Relaxed structures: CoTiF6

Biaxial strain was applied to CoTiF6 in the (001) plane. Positive strain is tensile. The atoms and the rest of the lattice relaxed, so that the only stress is the imposed one.

CoTiF6 (Fm-3m), -1.5% biaxial strain in the (001) plane, spin-polarized, not the ground state, relaxed in r2SCAN (doubtful: the cells may be in different spin or electronic states, so their differences needn't come from the stated change):
{"group": "I4/mmm", "cell": {"a": 5.386, "c": 7.85}, "sites": [["Co", "2a", 0, 0, 0], ["F", "4e", 0, 0, 0.263], ["F", "8h", 0.2445, 0.2445, 0.5], ["Ti", "2b", 0, 0, 0.5]]}

CoTiF6 (Fm-3m), -1.5% biaxial strain in the (001) plane, spin-polarized, not the ground state, relaxed in PBEsol:
{"group": "I4/mmm", "cell": {"a": 5.372, "c": 7.758}, "sites": [["Co", "2a", 0, 0, 0], ["F", "4e", 0, 0, 0.2585], ["F", "8h", 0.2448, 0.2448, 0.5], ["Ti", "2b", 0, 0, 0.5]]}

CoTiF6 (Fm-3m), -3% biaxial strain in the (001) plane, spin-polarized, not the ground state, relaxed in r2SCAN (doubtful: the cells may be in different spin or electronic states, so their differences needn't come from the stated change):
{"group": "I4/mmm", "cell": {"a": 5.304, "c": 7.884}, "sites": [["Co", "2a", 0, 0, 0], ["F", "4e", 0, 0, 0.2635], ["F", "8h", 0.2457, 0.2457, 0.5], ["Ti", "2b", 0, 0, 0.5]]}

CoTiF6 (Fm-3m), -3% biaxial strain in the (001) plane, spin-polarized, not the ground state, relaxed in PBEsol:
{"group": "I4/mmm", "cell": {"a": 5.29, "c": 7.803}, "sites": [["Co", "2a", 0, 0, 0], ["F", "4e", 0, 0, 0.2597], ["F", "8h", 0.2462, 0.2462, 0.5], ["Ti", "2b", 0, 0, 0.5]]}

CoTiF6 (Fm-3m), -4.5% biaxial strain in the (001) plane, spin-polarized, not the ground state, relaxed in r2SCAN (doubtful: the cells may be in different spin or electronic states, so their differences needn't come from the stated change):
{"group": "I4/mmm", "cell": {"a": 5.222, "c": 7.92}, "sites": [["Co", "2a", 0, 0, 0], ["F", "4e", 0, 0, 0.2639], ["F", "8h", 0.2467, 0.2467, 0.5], ["Ti", "2b", 0, 0, 0.5]]}

CoTiF6 (Fm-3m), -4.5% biaxial strain in the (001) plane, spin-polarized, not the ground state, relaxed in PBEsol:
{"group": "I4/mmm", "cell": {"a": 5.209, "c": 7.843}, "sites": [["Co", "2a", 0, 0, 0], ["F", "4e", 0, 0, 0.2605], ["F", "8h", 0.2473, 0.2473, 0.5], ["Ti", "2b", 0, 0, 0.5]]}

CoTiF6 (Fm-3m), -4.5% biaxial strain in the (001) plane, other dimensions held, spin-polarized, not the ground state, relaxed in r2SCAN (doubtful: the cells may be in different spin or electronic states, so their differences needn't come from the stated change):
{"group": "I4/mmm", "cell": {"a": 5.222, "c": 7.734}, "sites": [["Co", "2a", 0, 0, 0], ["F", "4e", 0, 0, 0.2607], ["F", "8h", 0.2466, 0.2466, 0.5], ["Ti", "2b", 0, 0, 0.5]]}

CoTiF6 (Fm-3m), -4.5% biaxial strain in the (001) plane, other dimensions held, spin-polarized, not the ground state, relaxed in PBEsol:
{"group": "I4/mmm", "cell": {"a": 5.209, "c": 7.713}, "sites": [["Co", "2a", 0, 0, 0], ["F", "4e", 0, 0, 0.2581], ["F", "8h", 0.2471, 0.2471, 0.5], ["Ti", "2b", 0, 0, 0.5]]}
